Crystal record: La4Zn4SiGe3 (Imm2)

This crystal was built from LaZnSi (P63/mmc) by replacing 75% of the Si by Ge in an ordered pattern.

r2SCAN: meta-GGA DFT (our DFT code), gave the structure
PBEsol: plane-wave DFT (our DFT code), relaxed for itself
PET-OMAD-S: machine-learned potential, relaxed for itself

Computing times, on virtual CPUs of a shared AMD EPYC server
Method | k-points | One run
r2SCAN (our DFT code) | 7×7×7 | 4.3 min on 1 CPU
PBEsol (our DFT code) | 7×7×7 | 2.5 min on 1 CPU
MGGAC (VASP) | 7×7×7 | not given
PET-OMAD-S | n/a | under 1 s on 1 CPU
One run is the wall time to compute the 12-atom cell from scratch, at fixed geometry with those k-points, plus any analysis of its bands, orbitals and charges, which differs between methods.

The density of states is a broadened average over interpolated bands, and can be 20% or more from the value at the Fermi level itself. The k-mesh alone can make changes of about 3% in the density of states, so its trend here is hardly resolved.

data_La4Zn4SiGe3
_symmetry_space_group_name_H-M 'Imm2'
_symmetry_Int_Tables_number 44
_cell_length_a 4.243
_cell_length_b 17.682
_cell_length_c 7.352
_cell_angle_alpha 90
_cell_angle_beta 90
_cell_angle_gamma 90
loop_
_atom_site_label
_atom_site_fract_x
_atom_site_fract_y
_atom_site_fract_z
Ge1 0 0.2499 0.6665
Ge2 0 0 0.3342
Si1 0 0.5 0.3326
Zn1 0.5 0 0.1615
Zn2 0 0 0.6719
Zn3 0 0.2501 0.3332
La1 0 0.3757 0.0005
La2 0 0.1247 0.9995

At 0 K, PBEsol finds no imaginary vibration at the zone centre.

Property | r2SCAN | PBEsol | PET-OMAD-S
Formation energy (eV/atom) | −0.777 | −0.703 | −0.675
Volume per atom (Å³) | 22.98 | 22.17 | 22.19
Bulk modulus (GPa) | 78 | 81 | 73
Density of states within 0.4 eV of E_F (states/eV per atom) | 0.55 | 0.61 | n/a
Shear modulus (GPa) | 59 | 59 | 47
Debye temperature from elasticity (K) | 352 | 348 | 312

It has no band gap in r2SCAN, and the states at the Fermi level are mainly La d.